Relaxed structures: InAl3P2As2

One point defect at a time was put into InAl3P2As2: As vacancy (next to 3 Al and 1 In); Al-on-In antisite. The perfect cell has 72 atoms. Its lattice was held, and the atoms relaxed.

InAl3P2As2 (P3m1), relaxed in r2SCAN+D4:
{"group": "P3m1", "cell": {"a": 3.997, "c": 13.154}, "sites": [["Al", "1b", "1/3", "2/3", 0.4929], ["Al", "1c", "2/3", "1/3", 0.2569], ["Al", "1c", "2/3", "1/3", 0.7429], ["As", "1b", "1/3", "2/3", 0.8048], ["As", "1c", "2/3", "1/3", 0.5562], ["In", "1b", "1/3", "2/3", 0.0045], ["P", "1b", "1/3", "2/3", 0.3124], ["P", "1c", "2/3", "1/3", 0.0775]]}

A neutral As vacancy (next to 3 Al and 1 In) in InAl3P2As2 (P3m1), 72-atom cell, spin-polarized, relaxed in r2SCAN:
{"group": "R3m", "cell": {"a": 12.029, "c": 39.583}, "sites": [["Al", "3a", 0, 0, 0.2755], ["Al", "3a", 0, 0, 0.609], ["Al", "3a", 0, 0, 0.942], ["Al", "9b", 0.1094, 0.2187, 0.8615], ["Al", "9b", 0.1107, 0.2214, 0.0256], ["Al", "9b", 0.1107, 0.5553, 0.8638], ["Al", "9b", 0.1108, 0.2216, 0.6939], ["Al", "9b", 0.111, 0.222, 0.3588], ["Al", "9b", 0.111, 0.2221, 0.5302], ["Al", "18c", 0.0004, 0.3335, 0.6089], ["As", "3a", 0, 0, 0.0467], ["As", "3a", 0, 0, 0.3795], ["As", "9b", 0.1102, 0.2204, 0.6312], ["As", "9b", 0.1109, 0.5554, 0.9632], ["As", "9b", 0.1109, 0.2218, 0.9634], ["As", "18c", 0.0005, 0.3346, 0.0469], ["In", "3a", 0, 0, 0.1135], ["In", "3a", 0, 0, 0.4462], ["In", "3a", 0, 0, 0.7629], ["In", "18c", 0.0011, 0.336, 0.4471], ["P", "3a", 0, 0, 0.2155], ["P", "3a", 0, 0, 0.549], ["P", "3a", 0, 0, 0.8819], ["P", "9b", 0.1041, 0.2082, 0.801], ["P", "9b", 0.1109, 0.5555, 0.8041], ["P", "9b", 0.111, 0.222, 0.4704], ["P", "18c", 0.0002, 0.3319, 0.8818]]}

A neutral As vacancy (next to 3 Al and 1 In) in InAl3P2As2 (P3m1), 72-atom cell, spin-polarized, relaxed in PBEsol:
{"group": "R3m", "cell": {"a": 12.01, "c": 39.46}, "sites": [["Al", "3a", 0, 0, 0.2753], ["Al", "3a", 0, 0, 0.6088], ["Al", "3a", 0, 0, 0.942], ["Al", "9b", 0.1082, 0.2163, 0.0278], ["Al", "9b", 0.1092, 0.2184, 0.1947], ["Al", "9b", 0.1105, 0.5552, 0.1973], ["Al", "9b", 0.1106, 0.2212, 0.3591], ["Al", "9b", 0.1111, 0.2221, 0.6922], ["Al", "9b", 0.1111, 0.2222, 0.8635], ["Al", "18c", 0.0007, 0.3334, 0.9422], ["As", "3a", 0, 0, 0.3804], ["As", "3a", 0, 0, 0.7129], ["As", "9b", 0.1099, 0.2198, 0.9647], ["As", "9b", 0.1108, 0.5554, 0.2964], ["As", "9b", 0.1109, 0.2218, 0.2968], ["As", "18c", 0.0014, 0.3337, 0.7137], ["In", "3a", 0, 0, 0.0953], ["In", "3a", 0, 0, 0.4471], ["In", "3a", 0, 0, 0.7796], ["In", "18c", 0.0012, 0.3362, 0.7805], ["P", "3a", 0, 0, 0.2151], ["P", "3a", 0, 0, 0.5487], ["P", "3a", 0, 0, 0.882], ["P", "9b", 0.1033, 0.2065, 0.1339], ["P", "9b", 0.1106, 0.5553, 0.1374], ["P", "9b", 0.111, 0.2221, 0.8036], ["P", "18c", 0.0002, 0.3316, 0.215]]}

A neutral As vacancy (next to 3 Al and 1 In) in InAl3P2As2 (P3m1), 72-atom cell, spin-polarized, relaxed in r2SCAN+D4:
{"group": "R3m", "cell": {"a": 11.99, "c": 39.461}, "sites": [["Al", "3a", 0, 0, 0.2753], ["Al", "3a", 0, 0, 0.6089], ["Al", "3a", 0, 0, 0.9423], ["Al", "9b", 0.1093, 0.2186, 0.1948], ["Al", "9b", 0.11, 0.22, 0.0274], ["Al", "9b", 0.1106, 0.5553, 0.1972], ["Al", "9b", 0.1107, 0.2213, 0.359], ["Al", "9b", 0.111, 0.222, 0.6921], ["Al", "9b", 0.111, 0.2221, 0.8635], ["Al", "18c", 0.0005, 0.3335, 0.9422], ["As", "3a", 0, 0, 0.3801], ["As", "3a", 0, 0, 0.7128], ["As", "9b", 0.1101, 0.2202, 0.9646], ["As", "9b", 0.1109, 0.5554, 0.2965], ["As", "9b", 0.1109, 0.2218, 0.2968], ["As", "18c", 0.0003, 0.3346, 0.3802], ["In", "3a", 0, 0, 0.0957], ["In", "3a", 0, 0, 0.4468], ["In", "3a", 0, 0, 0.7795], ["In", "18c", 0.0011, 0.336, 0.7804], ["P", "3a", 0, 0, 0.2152], ["P", "3a", 0, 0, 0.5488], ["P", "3a", 0, 0, 0.8823], ["P", "9b", 0.1038, 0.2076, 0.1342], ["P", "9b", 0.1109, 0.5554, 0.1375], ["P", "9b", 0.111, 0.2219, 0.8038], ["P", "18c", 0.0002, 0.3318, 0.2151]]}

A neutral Al-on-In antisite in InAl3P2As2 (P3m1), 72-atom cell, relaxed in r2SCAN:
{"group": "R3m", "cell": {"a": 12.029, "c": 39.583}, "sites": [["Al", "3a", 0, 0, 0.2753], ["Al", "3a", 0, 0, 0.6088], ["Al", "3a", 0, 0, 0.7805], ["Al", "3a", 0, 0, 0.9423], ["Al", "9b", 0.1099, 0.2197, 0.693], ["Al", "9b", 0.1102, 0.2204, 0.8627], ["Al", "9b", 0.1108, 0.5554, 0.0254], ["Al", "9b", 0.111, 0.5555, 0.8633], ["Al", "9b", 0.1111, 0.2221, 0.5299], ["Al", "9b", 0.1111, 0.2222, 0.0255], ["Al", "18c", 0.0001, 0.3337, 0.2754], ["As", "3a", 0, 0, 0.0461], ["As", "3a", 0, 0, 0.3791], ["As", "3a", 0, 0, 0.7167], ["As", "9b", 0.1107, 0.2214, 0.6303], ["As", "9b", 0.1109, 0.5555, 0.963], ["As", "9b", 0.111, 0.5555, 0.6298], ["As", "18c", 0, 0.3334, 0.3794], ["In", "3a", 0, 0, 0.1127], ["In", "3a", 0, 0, 0.4457], ["In", "18c", 0.0001, 0.3313, 0.7794], ["P", "3a", 0, 0, 0.2151], ["P", "3a", 0, 0, 0.5486], ["P", "3a", 0, 0, 0.8822], ["P", "9b", 0.1052, 0.2104, 0.8024], ["P", "9b", 0.1105, 0.5553, 0.8034], ["P", "9b", 0.111, 0.2219, 0.4702], ["P", "18c", 0.0002, 0.3328, 0.8817]]}

A neutral Al-on-In antisite in InAl3P2As2 (P3m1), 72-atom cell, relaxed in PBEsol:
{"group": "R3m", "cell": {"a": 12.01, "c": 39.46}, "sites": [["Al", "3a", 0, 0, 0.1139], ["Al", "3a", 0, 0, 0.2755], ["Al", "3a", 0, 0, 0.6086], ["Al", "3a", 0, 0, 0.942], ["Al", "9b", 0.1098, 0.2196, 0.0263], ["Al", "9b", 0.1103, 0.2205, 0.196], ["Al", "9b", 0.1108, 0.5554, 0.3588], ["Al", "9b", 0.1109, 0.5555, 0.1967], ["Al", "9b", 0.1111, 0.2221, 0.3589], ["Al", "9b", 0.1111, 0.2222, 0.8633], ["Al", "18c", 0.0001, 0.3338, 0.6086], ["As", "3a", 0, 0, 0.0502], ["As", "3a", 0, 0, 0.3796], ["As", "3a", 0, 0, 0.7126], ["As", "9b", 0.1107, 0.2214, 0.9636], ["As", "9b", 0.1109, 0.5555, 0.2963], ["As", "9b", 0.1109, 0.5555, 0.9631], ["As", "18c", 0, 0.3335, 0.7129], ["In", "3a", 0, 0, 0.4462], ["In", "3a", 0, 0, 0.7791], ["In", "18c", 0.0001, 0.3313, 0.1128], ["P", "3a", 0, 0, 0.2153], ["P", "3a", 0, 0, 0.5483], ["P", "3a", 0, 0, 0.8817], ["P", "9b", 0.1054, 0.2108, 0.1357], ["P", "9b", 0.1104, 0.5552, 0.1366], ["P", "9b", 0.111, 0.2219, 0.8034], ["P", "18c", 0.0002, 0.3328, 0.2148]]}

A neutral Al-on-In antisite in InAl3P2As2 (P3m1), 72-atom cell, relaxed in r2SCAN+D4:
{"group": "R3m", "cell": {"a": 11.99, "c": 39.461}, "sites": [["Al", "3a", 0, 0, 0.1138], ["Al", "3a", 0, 0, 0.2756], ["Al", "3a", 0, 0, 0.6086], ["Al", "3a", 0, 0, 0.9421], ["Al", "9b", 0.1098, 0.2197, 0.0263], ["Al", "9b", 0.1102, 0.2204, 0.196], ["Al", "9b", 0.1108, 0.5554, 0.3587], ["Al", "9b", 0.111, 0.5555, 0.1967], ["Al", "9b", 0.1111, 0.2221, 0.8633], ["Al", "9b", 0.1111, 0.2222, 0.3588], ["Al", "18c", 0.0001, 0.3338, 0.6087], ["As", "3a", 0, 0, 0.0501], ["As", "3a", 0, 0, 0.3794], ["As", "3a", 0, 0, 0.7124], ["As", "9b", 0.1107, 0.2214, 0.9637], ["As", "9b", 0.1109, 0.5555, 0.2963], ["As", "9b", 0.111, 0.5555, 0.9632], ["As", "18c", 0, 0.3334, 0.7127], ["In", "3a", 0, 0, 0.446], ["In", "3a", 0, 0, 0.779], ["In", "18c", 0.0001, 0.3313, 0.1127], ["P", "3a", 0, 0, 0.2155], ["P", "3a", 0, 0, 0.5484], ["P", "3a", 0, 0, 0.8819], ["P", "9b", 0.1052, 0.2104, 0.1357], ["P", "9b", 0.1105, 0.5553, 0.1368], ["P", "9b", 0.111, 0.2219, 0.8035], ["P", "18c", 0.0002, 0.3328, 0.215]]}
